Relaxed structures: In3As2Sb

In In3As2Sb, every In atom was replaced by Al or Ga. Each began in the structure of In3As2Sb, and the atoms and the lattice relaxed within its symmetry.

Ga3As2Sb (I-4m2), held on the lattice of In3As2Sb, relaxed in PBEsol (VASP):
{"group": "I-4m2", "cell": {"a": 4.426, "c": 18.583}, "sites": [["As", "4e", 0, 0, 0.3297], ["Ga", "2d", 0, 0.5, 0.75], ["Ga", "4f", 0, 0.5, 0.0904], ["Sb", "2a", 0, 0, 0]]}
